Relaxed structures: W2MoS3Se3

Sheets with different numbers of (001) layers were taken from layered W2MoS3Se3, stacked as in the bulk. Indices refer to the conventional cell of the ordered crystal (Cm). Each sheet stands free in vacuum, and its atoms and in-plane lattice relaxed.

W2MoS3Se3 (Cm), relaxed in PBE+D3(BJ) (GPAW):
{"group": "Cm", "cell": {"a": 16.714, "b": 3.217, "c": 6.5, "beta": 106.38}, "sites": [["Mo", "2a", 0.3346, 0, 0.0028], ["S", "2a", 0.0844, 0, 0.7562], ["S", "2a", 0.1384, 0, 0.2575], ["S", "2a", 0.473, 0, 0.2509], ["Se", "2a", 0.2465, 0.5, 0.7338], ["Se", "2a", 0.308, 0.5, 0.2745], ["Se", "2a", 0.4167, 0, 0.7299], ["W", "2a", 0.0019, 0, 0.0056], ["W", "2a", 0.1651, 0.5, 0.007]]}

A sheet of W2MoS3Se3 (Cm), 1 layer, relaxed in PBE+D3(BJ) (GPAW):
9
Lattice="8.5087 -0.0006 0 -0.6082 3.1598 0 0 0 16.4005" pbc="T T F"
Se 3.675 0.708 6.526
Se 0.589 1.752 6.486
S 6.069 2.807 6.671
W 5.502 1.059 8.237
Mo 2.418 2.104 8.209
W 7.881 3.155 8.21
S 0.589 1.752 9.742
S 6.096 2.812 9.794
Se 3.643 0.701 9.92

A sheet of W2MoS3Se3 (Cm), 2 layers, relaxed in PBE+D3(BJ) (GPAW):
18
Lattice="8.5083 -0.0003 0 -0.6081 3.1591 0 0 0 22.645" pbc="T T F"
Se 3.678 0.708 6.506
Se 0.589 1.751 6.471
S 6.075 2.808 6.653
W 5.507 1.06 8.216
Mo 2.418 2.103 8.188
W 7.885 3.156 8.197
S 0.592 1.752 9.73
S 6.098 2.812 9.775
Se 3.645 0.702 9.888
Se 5.475 1.054 12.79
Se 2.377 2.096 12.761
S 7.868 3.153 12.928
W 1.773 0.341 14.478
W 7.301 1.405 14.496
Mo 4.214 2.449 14.47
S 2.387 2.098 16.008
S 7.888 3.156 16.057
Se 5.44 1.047 16.178
